Relaxed structures from a DFT study of W on Dy's site in Dy2O3 (Ia-3)

They can include metastable forms and reference structures, such as a clean host or a free molecule. Learned potentials proposed many of the starting structures, and made any amorphous part.

A periodic cell (Dy31O48W, charge -2, atomic moments summing to 1 μB), relaxed in r2SCAN:
80
Lattice="0 0 -10.5989 0 10.5989 0 10.5989 0 0" pbc="T T T"
Dy 5.271 5.297 -10.597
Dy 7.941 7.64 -10.567
Dy 2.706 8.306 -10.592
Dy 5.34 10.526 -10.57
Dy 0.133 0.156 -10.5
Dy 2.51 2.922 -10.445
O 3.868 1.302 -9.632
O 6.764 3.924 -9.564
O 1.496 6.742 -9.552
O 9.159 9.27 -9.537
O 4.432 8.903 -9.389
O 9.448 1.556 -9.239
O 0.91 3.972 -9.221
O 6.383 6.751 -9.217
O 6.662 1.05 -9.099
O 3.899 4.281 -9.116
O 9.239 6.406 -9.072
O 1.5 9.642 -9.047
W 2.483 0.655 -8.306
Dy 5.25 2.638 -8.312
Dy 0.031 8 -8.287
Dy 8.296 0.022 -7.957
Dy 7.613 5.288 -7.96
Dy 2.271 5.299 -7.94
Dy 0.16 2.545 -7.713
Dy 5.248 7.969 -7.596
O 4.102 1.45 -6.816
O 9.216 4.266 -6.798
O 3.905 6.282 -6.79
O 6.692 9.556 -6.832
O 1.411 0.846 -6.662
O 6.319 3.757 -6.685
O 1.027 6.8 -6.67
O 9.549 9.099 -6.661
O 9.14 1.362 -6.352
O 1.47 3.933 -6.307
O 6.79 6.648 -6.337
O 3.985 9.027 -6.1
Dy 5.247 10.589 -5.398
Dy 2.643 2.296 -5.337
Dy 7.975 2.982 -5.333
Dy 5.288 5.279 -5.305
Dy 10.566 5.295 -5.323
Dy 2.656 7.578 -5.272
Dy 7.926 8.288 -5.308
Dy 10.568 10.572 -5.25
O 6.805 1.376 -4.276
O 3.798 3.898 -4.263
O 9.088 6.687 -4.245
O 1.475 9.198 -4.223
O 1.021 1.512 -3.955
O 3.927 1.051 -3.86
O 9.531 3.82 -3.934
O 4.259 6.728 -3.9
O 6.35 9.117 -3.941
O 6.666 4.246 -3.808
O 1.346 6.315 -3.756
O 9.214 9.532 -3.784
Dy 5.288 2.63 -2.991
Dy 0.005 7.96 -2.953
Dy 2.319 0.003 -2.675
Dy 7.612 0.018 -2.66
Dy 8.263 5.319 -2.657
Dy 2.985 5.248 -2.618
Dy 10.59 2.675 -2.328
Dy 5.301 7.949 -2.339
O 9.236 1.097 -1.507
O 1.345 4.266 -1.451
O 6.657 6.357 -1.495
O 3.95 9.566 -1.54
O 6.342 1.472 -1.389
O 4.254 3.778 -1.362
O 9.504 6.842 -1.37
O 1.066 9.144 -1.341
O 1.511 1.421 -1.183
O 9.079 3.975 -1.051
O 3.783 6.669 -1.065
O 6.83 9.22 -1.075
Dy 7.922 2.328 -0.024
Dy 10.581 5.37 -0.019

A periodic cell (Dy31O48W, charge -2, atomic moments summing to 2.7 μB), relaxed in r2SCAN:
80
Lattice="0 0 -10.5989 0 10.5989 0 10.5989 0 0" pbc="T T T"
Dy 5.262 5.321 -10.591
Dy 7.938 7.634 -10.567
Dy 5.336 10.532 -10.56
Dy 0.122 0.133 -10.514
Dy 2.541 2.954 -10.49
Dy 2.697 8.353 -10.543
O 3.983 1.433 -9.754
O 6.774 3.928 -9.574
O 1.497 6.748 -9.543
O 9.147 9.262 -9.549
O 4.466 8.875 -9.382
O 9.48 1.541 -9.232
O 0.933 3.962 -9.215
O 6.391 6.742 -9.206
O 6.694 1.043 -9.096
O 3.895 4.286 -9.103
O 9.234 6.388 -9.081
O 1.409 9.639 -8.965
W 2.597 0.65 -8.334
Dy 5.288 2.648 -8.35
Dy 0.025 8.001 -8.266
Dy 8.304 0.007 -7.952
Dy 7.62 5.289 -7.958
Dy 2.269 5.312 -7.945
Dy 0.111 2.559 -7.684
Dy 5.258 7.961 -7.584
O 4.067 1.451 -6.889
O 9.23 4.247 -6.8
O 3.902 6.287 -6.784
O 6.694 9.553 -6.825
O 1.337 0.855 -6.699
O 6.326 3.759 -6.68
O 1.025 6.791 -6.657
O 9.527 9.08 -6.645
O 9.116 1.361 -6.343
O 1.481 3.906 -6.334
O 6.791 6.637 -6.329
O 3.989 9.031 -6.096
Dy 5.255 10.585 -5.4
Dy 2.621 2.261 -5.343
Dy 7.963 2.981 -5.323
Dy 5.275 5.267 -5.308
Dy 10.578 5.288 -5.312
Dy 2.656 7.586 -5.272
Dy 7.921 8.277 -5.294
Dy 10.569 10.566 -5.263
O 6.793 1.379 -4.277
O 3.781 3.887 -4.271
O 9.094 6.671 -4.243
O 1.474 9.2 -4.215
O 1.016 1.506 -3.951
O 3.921 1.046 -3.875
O 9.53 3.815 -3.931
O 4.259 6.73 -3.899
O 6.333 9.127 -3.944
O 6.657 4.244 -3.802
O 1.347 6.316 -3.763
O 9.206 9.515 -3.773
Dy 5.28 2.63 -2.987
Dy 0.004 7.956 -2.951
Dy 2.317 0.003 -2.668
Dy 7.606 0.014 -2.661
Dy 2.988 5.265 -2.623
Dy 8.26 5.311 -2.648
Dy 10.59 2.674 -2.321
Dy 5.285 7.958 -2.326
O 9.244 1.078 -1.497
O 1.344 4.275 -1.468
O 6.649 6.357 -1.494
O 3.941 9.577 -1.529
O 6.36 1.48 -1.394
O 4.255 3.807 -1.371
O 9.505 6.833 -1.369
O 1.054 9.155 -1.329
O 1.506 1.424 -1.169
O 3.767 6.691 -1.05
O 6.833 9.214 -1.089
O 9.087 3.965 -1.049
Dy 7.934 2.318 -0.024
Dy 10.588 5.368 -0.007

A periodic cell (Dy31O48W, atomic moments summing to 0.9 μB), relaxed in r2SCAN:
80
Lattice="0 0 -10.5989 0 10.5989 0 10.5989 0 0" pbc="T T T"
Dy 7.933 2.323 -10.593
Dy 5.272 0.039 -10.542
O 3.976 1.554 -9.804
O 6.793 3.953 -9.569
O 1.483 6.705 -9.552
O 9.153 9.235 -9.552
O 9.557 1.5 -9.238
O 1.031 3.814 -9.236
O 6.321 6.857 -9.227
O 6.699 1.035 -9.081
O 3.915 4.31 -9.112
O 9.232 6.362 -9.09
O 1.399 9.725 -9.105
O 4.022 9.15 -9.034
Dy 5.249 2.619 -8.313
Dy 0.038 7.958 -8.24
Dy 2.292 5.285 -7.963
Dy 7.612 5.293 -7.953
Dy 8.31 10.59 -7.949
W 2.633 10.05 -7.701
Dy 0.029 2.622 -7.628
Dy 5.317 7.937 -7.597
O 1.506 0.855 -6.875
O 9.247 4.21 -6.842
O 3.901 6.386 -6.802
O 6.668 9.548 -6.801
O 6.371 3.839 -6.688
O 0.971 6.676 -6.675
O 9.516 9.066 -6.662
O 4.376 1.616 -6.57
O 9.174 1.347 -6.352
O 1.501 3.848 -6.363
O 6.779 6.676 -6.351
O 3.782 9.352 -6.331
Dy 2.558 7.613 -5.363
Dy 5.366 0.09 -5.318
Dy 2.719 2.297 -5.309
Dy 7.949 2.982 -5.331
Dy 10.587 5.244 -5.295
Dy 5.287 5.296 -5.315
Dy 7.937 8.276 -5.285
Dy 0.045 10.509 -5.312
O 3.796 3.928 -4.258
O 9.1 6.647 -4.255
O 6.828 1.387 -4.246
O 1.515 9.203 -4.187
O 1.062 1.469 -3.974
O 4.24 6.826 -3.957
O 9.521 3.778 -3.939
O 1.363 6.344 -3.851
O 6.351 9.124 -3.929
O 3.96 1.038 -3.774
O 6.662 4.259 -3.82
O 9.246 9.531 -3.799
Dy 5.311 2.666 -2.965
Dy 10.598 7.926 -2.978
Dy 2.995 5.332 -2.677
Dy 8.273 5.291 -2.651
Dy 2.333 0.008 -2.637
Dy 7.608 10.593 -2.641
Dy 0.006 2.657 -2.345
Dy 5.301 7.969 -2.323
O 9.223 1.061 -1.509
O 1.353 4.293 -1.543
O 6.669 6.36 -1.501
O 6.352 1.482 -1.363
O 4.263 3.871 -1.406
O 9.546 6.792 -1.372
O 3.933 9.545 -1.443
O 1.037 9.1 -1.338
O 1.478 1.395 -1.082
O 9.104 3.924 -1.054
O 3.795 6.702 -1.047
O 6.808 9.227 -1.04
Dy 10.563 0.052 -0.059
Dy 2.663 3.019 -0.033
Dy 5.296 5.312 -0.005
Dy 10.584 5.303 0
Dy 7.967 7.625 0.001
Dy 2.648 8.283 -0.024

A periodic cell (Dy31O48W, atomic moments summing to 2.7 μB), relaxed in r2SCAN:
80
Lattice="0 0 -10.5989 0 10.5989 0 10.5989 0 0" pbc="T T T"
Dy 0.055 0.035 -10.554
Dy 5.313 0.011 -10.597
Dy 2.629 2.985 -10.58
Dy 10.594 5.31 -10.594
Dy 7.955 7.622 -10.592
Dy 2.666 8.322 -10.568
O 3.78 1.344 -9.576
O 6.794 3.938 -9.559
O 1.504 6.685 -9.552
O 9.141 9.239 -9.548
O 9.551 1.501 -9.216
O 1.025 3.825 -9.225
O 6.309 6.833 -9.228
O 4.219 9.232 -9.171
O 6.685 1.049 -9.109
O 3.921 4.242 -9.097
O 9.221 6.365 -9.093
O 1.456 9.579 -9.035
Dy 5.299 2.637 -8.304
Dy 0.032 7.966 -8.28
W 2.997 0.106 -8.019
Dy 7.606 5.305 -7.951
Dy 2.301 5.297 -7.95
Dy 8.298 10.595 -7.945
Dy 0.054 2.605 -7.611
Dy 5.251 7.99 -7.617
O 1.47 0.927 -6.791
O 4.218 1.443 -6.753
O 9.232 4.229 -6.819
O 3.914 6.362 -6.801
O 6.654 9.549 -6.801
O 6.328 3.787 -6.679
O 1.03 6.773 -6.667
O 9.542 9.086 -6.669
O 1.503 3.893 -6.35
O 6.776 6.675 -6.353
O 3.657 9.293 -6.404
O 9.15 1.355 -6.341
Dy 2.66 2.273 -5.311
Dy 7.955 2.976 -5.319
Dy 5.291 5.304 -5.308
Dy 10.593 5.281 -5.302
Dy 2.626 7.619 -5.314
Dy 7.94 8.281 -5.3
Dy 0.028 10.558 -5.304
Dy 5.262 10.581 -5.337
O 6.776 1.361 -4.288
O 3.801 3.917 -4.265
O 9.101 6.663 -4.257
O 1.491 9.206 -4.211
O 1.045 1.488 -3.947
O 9.542 3.79 -3.934
O 4.244 6.803 -3.936
O 6.325 9.105 -3.941
O 3.928 1.037 -3.821
O 6.67 4.252 -3.818
O 1.361 6.333 -3.804
O 9.227 9.543 -3.804
Dy 5.298 2.649 -3.002
Dy 10.596 7.943 -2.971
Dy 7.61 0.002 -2.662
Dy 8.283 5.295 -2.652
Dy 2.987 5.297 -2.649
Dy 2.313 10.594 -2.644
Dy 0.001 2.646 -2.317
Dy 5.297 7.949 -2.31
O 9.241 1.037 -1.483
O 1.367 4.256 -1.492
O 6.669 6.345 -1.493
O 3.937 9.558 -1.485
O 6.354 1.504 -1.382
O 4.25 3.798 -1.37
O 9.54 6.796 -1.367
O 1.055 9.103 -1.332
O 1.503 1.382 -1.07
O 6.8 9.232 -1.051
O 9.108 3.928 -1.05
O 3.801 6.682 -1.037
Dy 7.961 2.311 -0.002
Dy 5.292 5.3 -0.002

A periodic cell (Dy31O48W, charge +2, atomic moments summing to 0.9 μB), relaxed in r2SCAN:
80
Lattice="0 0 -10.5989 0 10.5989 0 10.5989 0 0" pbc="T T T"
Dy 7.964 7.62 -10.595
Dy 2.674 8.303 -10.595
O 9.171 9.242 -9.552
O 6.786 3.93 -9.541
O 1.499 6.714 -9.539
O 3.532 1.231 -9.33
O 9.543 1.505 -9.227
O 1.027 3.832 -9.235
O 6.316 6.826 -9.232
O 6.641 1.056 -9.103
O 3.918 4.197 -9.1
O 9.225 6.372 -9.083
O 4.21 9.235 -9.148
O 1.558 9.672 -8.961
Dy 5.31 2.656 -8.258
Dy 0.012 7.947 -8.274
W 3.005 0.001 -7.951
Dy 8.297 0 -7.951
Dy 2.308 5.299 -7.951
Dy 7.613 5.299 -7.951
Dy 0.012 2.652 -7.629
Dy 5.31 7.943 -7.645
O 1.559 0.929 -6.942
O 4.21 1.364 -6.755
O 9.225 4.227 -6.82
O 3.918 6.402 -6.803
O 6.64 9.543 -6.8
O 6.316 3.773 -6.671
O 1.027 6.767 -6.668
O 9.543 9.094 -6.676
O 3.529 9.367 -6.576
O 9.171 1.358 -6.351
O 1.499 3.885 -6.363
O 6.785 6.669 -6.362
Dy 5.341 0.018 -5.293
Dy 2.674 2.296 -5.307
Dy 7.964 2.979 -5.308
Dy 5.298 5.312 -5.299
Dy 10.588 5.277 -5.301
Dy 2.594 7.582 -5.293
Dy 7.95 8.273 -5.303
Dy 0.012 10.549 -5.302
O 6.787 1.352 -4.287
O 3.802 3.918 -4.27
O 9.111 6.67 -4.253
O 1.519 9.217 -4.239
O 1.062 1.491 -3.982
O 9.545 3.792 -3.934
O 4.239 6.811 -3.938
O 6.34 9.107 -3.931
O 3.943 1.034 -3.834
O 6.67 4.247 -3.818
O 1.374 6.341 -3.82
O 9.248 9.563 -3.818
Dy 5.298 2.658 -2.993
Dy 0.001 7.944 -2.973
Dy 2.326 0 -2.652
Dy 7.619 0 -2.652
Dy 2.993 5.299 -2.652
Dy 8.281 5.299 -2.652
Dy 0.002 2.655 -2.331
Dy 5.297 7.941 -2.311
O 9.248 1.037 -1.486
O 1.375 4.258 -1.484
O 6.67 6.352 -1.486
O 3.943 9.565 -1.47
O 6.34 1.492 -1.372
O 4.24 3.788 -1.366
O 9.545 6.807 -1.37
O 1.062 9.108 -1.322
O 1.519 1.382 -1.065
O 9.111 3.929 -1.052
O 3.802 6.682 -1.034
O 6.787 9.247 -1.017
Dy 0.012 0.049 -0.002
Dy 7.95 2.326 -0.001
Dy 2.594 3.017 -0.011
Dy 5.298 5.287 -0.005
Dy 10.588 5.322 -0.004
Dy 5.341 10.581 -0.01

A periodic cell (Dy63O96W, charge +3), relaxed in r2SCAN:
160
Lattice="-10.5989 -10.5989 0 -10.5989 0 -10.5989 0 -10.5989 -10.5989" pbc="T T T"
O -11.901 -11.835 -20.44
O -14.844 -14.388 -19.839
O -17.286 -16.949 -19.707
Dy -13.588 -15.885 -18.542
Dy -12.899 -10.621 -18.523
Dy -15.908 -13.25 -18.211
Dy -10.54 -7.929 -18.185
O -17.277 -14.848 -17.391
O -14.506 -11.629 -17.417
O -9.221 -9.568 -17.392
O -16.949 -19.708 -17.286
O -14.847 -17.391 -17.277
O -11.652 -12.094 -17.348
O -14.414 -14.521 -16.951
O -12.109 -9.228 -17.041
O -19.708 -17.287 -16.949
Dy -13.25 -18.211 -15.907
Dy -15.9 -15.9 -15.9
Dy -18.543 -13.589 -15.885
Dy -13.254 -12.92 -15.901
Dy -10.593 -10.603 -15.889
Dy -7.939 -8.293 -15.875
Dy -10.598 -5.301 -15.898
O -12.106 -14.539 -14.857
O -9.117 -11.969 -14.862
O -14.398 -9.231 -14.86
O -14.388 -19.839 -14.843
O -17.391 -17.277 -14.847
O -11.629 -17.417 -14.506
O -16.951 -14.414 -14.52
O -14.857 -12.107 -14.539
O -9.564 -9.108 -14.535
O -11.647 -6.799 -14.535
O -14.521 -16.951 -14.414
O -9.23 -14.86 -14.398
O -19.839 -14.844 -14.387
O -11.975 -11.65 -14.432
O -6.663 -9.551 -14.398
Dy -15.885 -18.543 -13.588
Dy -10.603 -13.254 -13.589
Dy -12.92 -15.9 -13.254
Dy -3.012 -10.658 -13.269
Dy -13.589 -10.604 -13.253
Dy -12.905 -5.322 -13.258
Dy -18.21 -15.908 -13.25
Dy -8.294 -10.599 -13.244
Dy -10.62 -18.523 -12.899
Dy -15.9 -13.255 -12.919
Dy -5.322 -13.259 -12.904
Dy -10.599 -7.953 -12.904
O -9.228 -17.042 -12.109
O -14.539 -14.857 -12.106
O -17.347 -11.653 -12.094
O -6.663 -11.633 -12.09
O -11.975 -9.554 -12.097
O -9.229 -6.336 -12.08
O -11.651 -14.432 -11.975
O -9.554 -12.098 -11.974
O -14.862 -9.118 -11.969
O -4.156 -9.088 -11.969
O -6.337 -6.799 -11.966
O -11.63 -3.806 -11.976
O -11.835 -20.44 -11.901
O -20.44 -11.902 -11.835
O -12.094 -17.348 -11.653
O -14.432 -11.976 -11.65
O -17.417 -14.507 -11.628
O -6.799 -14.535 -11.646
O -3.806 -11.976 -11.629
O -9.099 -9.223 -11.643
O -12.09 -6.663 -11.633
Dy -13.269 -3.013 -10.657
Dy -10.603 -15.889 -10.593
Dy -13.254 -13.589 -10.602
Dy -18.523 -12.899 -10.62
Dy -7.953 -12.904 -10.598
Dy -15.889 -10.593 -10.602
Dy -10.599 -10.599 -10.597
Dy -5.309 -10.605 -10.595
Dy -13.245 -8.293 -10.598
Dy -2.675 -8.299 -10.577
Dy -7.944 -7.609 -10.594
Dy -10.595 -5.309 -10.605
Dy -5.299 -5.3 -10.598
Dy -7.929 -18.185 -10.54
O -9.108 -14.535 -9.564
O -12.099 -11.975 -9.553
O -17.391 -9.221 -9.568
O -14.399 -6.663 -9.551
O -3.78 -6.691 -9.569
O -6.766 -9.222 -9.547
O -9.103 -3.85 -9.545
O -0.757 -9.296 -9.363
O -9.363 -0.758 -9.296
O -9.568 -17.392 -9.221
O -14.86 -14.399 -9.23
O -17.041 -12.11 -9.228
O -6.335 -12.08 -9.229
O -11.644 -9.099 -9.222
O -9.547 -6.766 -9.222
O -11.969 -14.862 -9.117
O -9.222 -11.645 -9.099
O -14.535 -9.565 -9.108
O -3.85 -9.545 -9.103
O -6.658 -6.341 -9.09
O -11.969 -4.156 -9.088
Dy -10.599 -13.245 -8.293
Dy -15.876 -7.94 -8.293
Dy -5.297 -7.943 -8.278
Dy -10.577 -2.675 -8.298
Dy -12.904 -10.599 -7.952
Dy -8.293 -15.876 -7.939
Dy -7.608 -10.595 -7.943
Dy -18.185 -10.54 -7.929
Dy -8.278 -5.297 -7.943
Dy -2.987 -5.29 -7.947
Dy -10.594 -7.944 -7.608
Dy -5.313 -2.655 -7.609
O -14.535 -11.647 -6.798
O -9.222 -9.547 -6.766
O -1.358 -6.354 -6.81
O -11.967 -6.337 -6.798
O -6.677 -4.246 -6.783
O -9.551 -14.399 -6.662
O -11.633 -12.09 -6.662
O -6.34 -9.091 -6.658
O -4.246 -6.784 -6.677
O -9.568 -3.78 -6.691
O -3.807 -3.921 -6.35
O -6.81 -1.359 -6.354
O -6.798 -11.967 -6.337
O -12.08 -9.229 -6.335
O -9.09 -6.659 -6.34
Dy -13.258 -12.905 -5.322
Dy -10.605 -10.595 -5.309
Dy -5.298 -10.599 -5.299
Dy -7.943 -8.278 -5.296
Dy -2.655 -7.61 -5.312
Dy -10.598 -5.299 -5.299
Dy -5.298 -5.298 -5.298
Dy -7.947 -2.987 -5.29
Dy -5.299 0 -5.298
O -9.088 -11.97 -4.156
O -6.784 -6.677 -4.246
O -1.49 -3.912 -4.249
O -6.35 -3.807 -3.92
O -4.248 -1.49 -3.911
O -11.976 -11.63 -3.806
O -6.691 -9.569 -3.78
O -9.545 -9.104 -3.85
O -3.92 -6.35 -3.807
Dy -10.657 -13.269 -3.013
Dy -5.29 -7.948 -2.987
Dy -8.298 -10.578 -2.675
Dy -7.609 -5.313 -2.655
O -3.912 -4.249 -1.49
O -6.353 -6.81 -1.358
O -9.296 -9.363 -0.757
Dy -5.299 -5.3 0.001
W 0 0 0

A periodic cell (Dy63O96W, charge +1, atomic moments summing to 1.9 μB), relaxed in r2SCAN:
160
Lattice="-10.5989 -10.5989 0 -10.5989 0 -10.5989 0 -10.5989 -10.5989" pbc="T T T"
O -11.978 -11.861 -20.312
O -14.842 -14.389 -19.834
O -17.279 -16.953 -19.705
Dy -13.582 -15.887 -18.551
Dy -12.88 -10.6 -18.562
Dy -15.901 -13.246 -18.209
Dy -10.58 -7.96 -18.223
O -17.273 -14.853 -17.395
O -14.516 -11.639 -17.41
O -9.227 -9.563 -17.392
O -16.949 -19.705 -17.283
O -14.849 -17.392 -17.277
O -11.643 -12.092 -17.317
O -19.704 -17.281 -16.951
O -14.404 -14.526 -16.952
O -12.1 -9.229 -16.984
Dy -13.247 -18.208 -15.902
Dy -15.896 -15.899 -15.901
Dy -18.55 -13.588 -15.893
Dy -13.249 -12.909 -15.912
Dy -10.599 -10.598 -15.899
Dy -7.949 -8.293 -15.892
Dy -10.598 -5.3 -15.898
O -17.39 -17.277 -14.855
O -12.1 -14.534 -14.858
O -9.112 -11.971 -14.857
O -14.4 -9.23 -14.855
O -14.387 -19.834 -14.843
O -11.635 -17.417 -14.511
O -16.947 -14.407 -14.53
O -14.851 -12.101 -14.536
O -9.561 -9.105 -14.53
O -11.644 -6.795 -14.528
O -14.524 -16.951 -14.408
O -9.231 -14.857 -14.399
O -19.831 -14.844 -14.39
O -11.973 -11.647 -14.421
O -6.667 -9.555 -14.402
Dy -15.889 -18.552 -13.586
Dy -10.604 -13.251 -13.591
Dy -18.205 -15.904 -13.252
Dy -12.909 -15.906 -13.253
Dy -13.587 -10.603 -13.253
Dy -8.295 -10.598 -13.249
Dy -2.986 -10.63 -13.238
Dy -12.904 -5.306 -13.25
Dy -10.622 -18.572 -12.869
Dy -15.896 -13.255 -12.916
Dy -5.311 -13.25 -12.902
Dy -10.598 -7.948 -12.903
O -9.232 -17.013 -12.102
O -14.528 -14.86 -12.099
O -17.288 -11.647 -12.103
O -6.673 -11.637 -12.092
O -11.971 -9.554 -12.097
O -9.227 -6.338 -12.085
O -11.643 -14.421 -11.975
O -9.556 -12.097 -11.973
O -14.854 -9.112 -11.97
O -4.204 -9.1 -11.968
O -6.341 -6.801 -11.967
O -11.641 -3.81 -11.97
O -11.894 -20.304 -11.943
O -20.242 -12.005 -11.906
O -12.101 -17.308 -11.646
O -17.404 -14.52 -11.647
O -6.799 -14.532 -11.643
O -14.409 -11.976 -11.649
O -3.815 -11.97 -11.633
O -9.102 -9.224 -11.643
O -12.09 -6.667 -11.635
Dy -7.954 -18.218 -10.568
Dy -10.601 -15.902 -10.599
Dy -13.248 -13.593 -10.603
Dy -18.552 -12.886 -10.629
Dy -7.952 -12.904 -10.598
Dy -15.89 -10.604 -10.601
Dy -10.599 -10.6 -10.598
Dy -5.308 -10.593 -10.597
Dy -13.245 -8.294 -10.599
Dy -2.645 -8.311 -10.569
Dy -7.95 -7.605 -10.594
Dy -10.597 -5.296 -10.598
Dy -5.299 -5.3 -10.598
Dy -13.243 -2.979 -10.629
O -9.108 -14.531 -9.563
O -12.096 -11.975 -9.554
O -17.382 -9.227 -9.564
O -14.398 -6.666 -9.555
O -3.794 -6.678 -9.55
O -9.097 -3.89 -9.552
O -6.789 -9.222 -9.548
O -0.955 -9.193 -9.292
O -9.304 -0.893 -9.255
O -9.557 -17.388 -9.227
O -14.856 -14.397 -9.23
O -16.994 -12.097 -9.23
O -6.344 -12.086 -9.227
O -11.641 -9.102 -9.225
O -9.554 -6.777 -9.223
O -11.971 -14.861 -9.112
O -9.226 -11.645 -9.1
O -14.525 -9.561 -9.106
O -3.91 -9.552 -9.095
O -6.669 -6.339 -9.098
O -11.965 -4.185 -9.096
Dy -10.599 -13.251 -8.293
Dy -15.886 -7.948 -8.296
Dy -5.301 -7.943 -8.281
Dy -10.575 -2.626 -8.329
Dy -18.211 -10.567 -7.959
Dy -8.294 -15.892 -7.948
Dy -12.902 -10.6 -7.949
Dy -7.61 -10.595 -7.944
Dy -8.289 -5.291 -7.945
Dy -2.992 -5.295 -7.945
Dy -10.593 -7.947 -7.607
Dy -5.308 -2.646 -7.612
O -14.53 -11.643 -6.795
O -9.225 -9.55 -6.777
O -1.366 -6.354 -6.807
O -11.965 -6.34 -6.799
O -6.673 -4.247 -6.79
O -9.554 -14.403 -6.669
O -11.637 -12.093 -6.668
O -6.347 -9.097 -6.662
O -4.251 -6.79 -6.668
O -9.562 -3.781 -6.687
O -6.81 -1.363 -6.355
O -6.798 -11.968 -6.342
O -12.086 -9.226 -6.341
O -9.097 -6.664 -6.34
O -3.808 -3.921 -6.343
Dy -13.248 -12.905 -5.305
Dy -10.598 -10.6 -5.299
Dy -5.299 -10.599 -5.299
Dy -7.948 -8.289 -5.286
Dy -2.648 -7.61 -5.304
Dy -10.598 -5.299 -5.299
Dy -5.301 -5.299 -5.297
Dy -7.95 -2.989 -5.295
Dy -5.298 0 -5.299
O -9.097 -11.969 -4.214
O -6.793 -6.672 -4.246
O -1.492 -3.918 -4.247
O -9.555 -9.106 -3.881
O -6.349 -3.806 -3.92
O -4.248 -1.493 -3.915
O -11.97 -11.635 -3.805
O -6.682 -9.559 -3.787
O -3.924 -6.345 -3.803
Dy -10.618 -13.238 -2.975
Dy -5.296 -7.952 -2.989
Dy -8.318 -10.597 -2.636
Dy -7.615 -5.311 -2.646
O -3.919 -4.245 -1.493
O -6.355 -6.809 -1.363
O -9.22 -9.337 -0.885
Dy -5.298 -5.299 0
W 0 0 0
